ScNi4Li (F-43m)

ScNi4Li was built from ScNi4Cu (F-43m) by replacing Cu by Li.

How was it computed?
The geometry is from PBEsol (VASP, 520 eV cutoff) under symmetry constraints. Single-point runs followed with the hybrid HSE06 (VASP). Values from the machine-learned potential SevenNet-l3i5 follow a separate relaxation.

Computing times, on virtual CPUs of a shared AMD EPYC server
Method | k-points | One run
PBEsol (VASP) | 9×9×9 | not given
r2SCAN (VASP) | 9×9×9 | not given
OFR2 (VASP) | 9×9×9 | not given
HSE06 (VASP) | 8×8×8 | not given
RPA@r2SCAN (VASP) | n/a | not given
SevenNet-l3i5 | n/a | 1 s on 1 CPU
PBEsol+DMFT (w2dynamics) | 16×16×16 | 5.8 min on 8 CPUs
One run is the wall time to compute the 6-atom cell from scratch, at fixed geometry with those k-points, plus any analysis of its bands, orbitals and charges, which differs between methods. HSE06 (VASP) takes its exact exchange from every second k-point along each axis. The RPA's time for a cell covers about twenty starts of its program, on the primitive cell and several k-meshes, which count as one run. DMFT's k-points and times are for primitive cells, which can have fewer atoms, and one run covers its bands and all the iterations of its loop.

The properties listed below are for a state with no moment on Ni. HSE06 tends to make a metal's bands too wide and its moments too large, so a GGA is often nearer to measurement. The density of states is a broadened average over interpolated bands, and can be 20% or more from the value at the Fermi level itself. A review of the runs doubts the density of states from HSE06 (VASP), as the average over energy may be far from the value at the Fermi level itself, and can even change the other way.

What does the calculation predict?
Property | Method and value
Formation energy (eV/atom) | PBEsol gives −0.342, SevenNet-l3i5 gives −0.380
Volume per atom (Å³) | PBEsol gives 12.41, SevenNet-l3i5 gives 12.87
Bulk modulus (GPa) | SevenNet-l3i5 gives 141
Density of states at E_F (states/eV per atom) | PBEsol gives 0.90, HSE06 gives 0.50

It has no band gap in PBEsol, and the states at the Fermi level are mainly Ni d. It has none in HSE06 either. Dynamical mean-field theory (PBEsol+DMFT in w2dynamics; U = 8.5 eV and J = 0.93 eV on Ni d) describes the paramagnet at 600 K. Such results depend on U and J. The paramagnet is a Fermi liquid. It has a mass enhancement of 1.5 and no large unscreened d moment.

What is known of its stability?
At 0 K, SevenNet-l3i5 finds no imaginary vibration in a supercell of 48 atoms. The RPA's numerical error is about 5 meV per atom in a crystal with a clear gap and 15 in one without, or at times three times that, so it doesn't resolve smaller differences. Its formation energies count from magnetic elements whose own energies can be 0.1 to 0.2 eV per atom off. In RPA@r2SCAN (VASP), at the PBEsol geometry and so with some strain energy, this crystal's formation energy from the elements is −0.288 eV/atom.

Where are the atoms?
data_ScNi4Li
_symmetry_space_group_name_H-M 'F-43m'
_symmetry_Int_Tables_number 216
_cell_length_a 6.678
_cell_length_b 6.678
_cell_length_c 6.678
_cell_angle_alpha 90
_cell_angle_beta 90
_cell_angle_gamma 90
loop_
_atom_site_label
_atom_site_fract_x
_atom_site_fract_y
_atom_site_fract_z
Sc1 0 0 0
Ni1 0.1246 0.1246 0.6246
Li1 0.25 0.25 0.25